Relaxed structures: SrZnO2

In SrZnO2, one O atom in 14 was replaced by N, P or S. All runs used one cell of 28 atoms, in which the atoms and the lattice relaxed.

SrZnO2 (R-3m), relaxed in r2SCAN (VASP):
{"group": "R-3m", "cell": {"a": 3.818, "c": 17.96}, "sites": [["O", "6c", 0, 0, 0.4024], ["Sr", "3a", 0, 0, 0], ["Zn", "3b", 0, 0, 0.5]]}

N substituting for O in SrZnO2 (R-3m), 1 in 14, spin-polarized, relaxed in r2SCAN (VASP):
{"group": "R3", "cell": {"a": 10.117, "c": 18.025}, "sites": [["N", "3a", 0, 0, 0.2638], ["O", "3a", 0, 0, 0.4599], ["O", "9b", 0.0479, 0.8089, 0.1204], ["O", "9b", 0.0489, 0.8112, 0.9256], ["O", "9b", 0.141, 0.4274, 0.2594], ["O", "9b", 0.1445, 0.4276, 0.4541], ["Sr", "3a", 0, 0, 0.8566], ["Sr", "9b", 0.0465, 0.8081, 0.525], ["Sr", "9b", 0.14, 0.4251, 0.8547], ["Zn", "3a", 0, 0, 0.3627], ["Zn", "9b", 0.0491, 0.8092, 0.023], ["Zn", "9b", 0.1426, 0.4257, 0.3567]]}

N substituting for O in SrZnO2 (R-3m), 1 in 14, spin-polarized, relaxed in PBEsol (GPAW):
{"group": "R3", "cell": {"a": 10.069, "c": 17.844}, "sites": [["N", "3a", 0, 0, 0.737], ["O", "3a", 0, 0, 0.5399], ["O", "9b", 0.0471, 0.2394, 0.4077], ["O", "9b", 0.05, 0.2394, 0.212], ["O", "9b", 0.1422, 0.7151, 0.5458], ["O", "9b", 0.1448, 0.7157, 0.7415], ["Sr", "3a", 0, 0, 0.1435], ["Sr", "9b", 0.0482, 0.2409, 0.8118], ["Sr", "9b", 0.1415, 0.7133, 0.1415], ["Zn", "3a", 0, 0, 0.6377], ["Zn", "9b", 0.05, 0.2419, 0.3099], ["Zn", "9b", 0.1433, 0.717, 0.6437]]}

P substituting for O in SrZnO2 (R-3m), 1 in 14, spin-polarized, relaxed in r2SCAN (VASP):
{"group": "R3", "cell": {"a": 10.183, "c": 18.313}, "sites": [["O", "3a", 0, 0, 0.9437], ["O", "9b", 0.0442, 0.2475, 0.8364], ["O", "9b", 0.0663, 0.2448, 0.6448], ["O", "9b", 0.1433, 0.7186, 0.9789], ["O", "9b", 0.1539, 0.7231, 0.1717], ["P", "3a", 0, 0, 0.1522], ["Sr", "3a", 0, 0, 0.5752], ["Sr", "9b", 0.0512, 0.2563, 0.2514], ["Sr", "9b", 0.1335, 0.7085, 0.564], ["Zn", "3a", 0, 0, 0.0385], ["Zn", "9b", 0.062, 0.2556, 0.7409], ["Zn", "9b", 0.1476, 0.7271, 0.0754]]}

P substituting for O in SrZnO2 (R-3m), 1 in 14, spin-polarized, relaxed in PBEsol (GPAW):
{"group": "R3", "cell": {"a": 10.131, "c": 18.138}, "sites": [["O", "3a", 0, 0, 0.9428], ["O", "9b", 0.045, 0.2484, 0.8367], ["O", "9b", 0.0667, 0.2454, 0.6442], ["O", "9b", 0.1432, 0.7191, 0.9787], ["O", "9b", 0.1542, 0.7237, 0.1723], ["P", "3a", 0, 0, 0.1532], ["Sr", "3a", 0, 0, 0.5755], ["Sr", "9b", 0.0512, 0.2561, 0.2516], ["Sr", "9b", 0.1334, 0.7085, 0.5637], ["Zn", "3a", 0, 0, 0.0382], ["Zn", "9b", 0.0633, 0.258, 0.7407], ["Zn", "9b", 0.148, 0.7283, 0.0756]]}

S substituting for O in SrZnO2 (R-3m), 1 in 14, relaxed in r2SCAN (VASP):
{"group": "R3", "cell": {"a": 10.201, "c": 18.22}, "sites": [["O", "3a", 0, 0, 0.5213], ["O", "9b", 0.0424, 0.2427, 0.4077], ["O", "9b", 0.0641, 0.2436, 0.2153], ["O", "9b", 0.1441, 0.7172, 0.5492], ["O", "9b", 0.1523, 0.7203, 0.7427], ["S", "3a", 0, 0, 0.7286], ["Sr", "3a", 0, 0, 0.1461], ["Sr", "9b", 0.0507, 0.2551, 0.8196], ["Sr", "9b", 0.1344, 0.7084, 0.1368], ["Zn", "3a", 0, 0, 0.6164], ["Zn", "9b", 0.0573, 0.2485, 0.3117], ["Zn", "9b", 0.1485, 0.7224, 0.6461]]}

S substituting for O in SrZnO2 (R-3m), 1 in 14, relaxed in PBEsol (GPAW):
{"group": "R3", "cell": {"a": 10.156, "c": 18.043}, "sites": [["O", "3a", 0, 0, 0.3362], ["O", "9b", 0.0507, 0.8109, 0.9752], ["O", "9b", 0.0536, 0.8189, 0.7808], ["O", "9b", 0.1332, 0.4239, 0.1156], ["O", "9b", 0.1538, 0.4231, 0.3089], ["S", "3a", 0, 0, 0.1273], ["Sr", "3a", 0, 0, 0.7111], ["Sr", "9b", 0.0417, 0.8011, 0.387], ["Sr", "9b", 0.1289, 0.4115, 0.7042], ["Zn", "3a", 0, 0, 0.2405], ["Zn", "9b", 0.0559, 0.8153, 0.8779], ["Zn", "9b", 0.1417, 0.4176, 0.212]]}
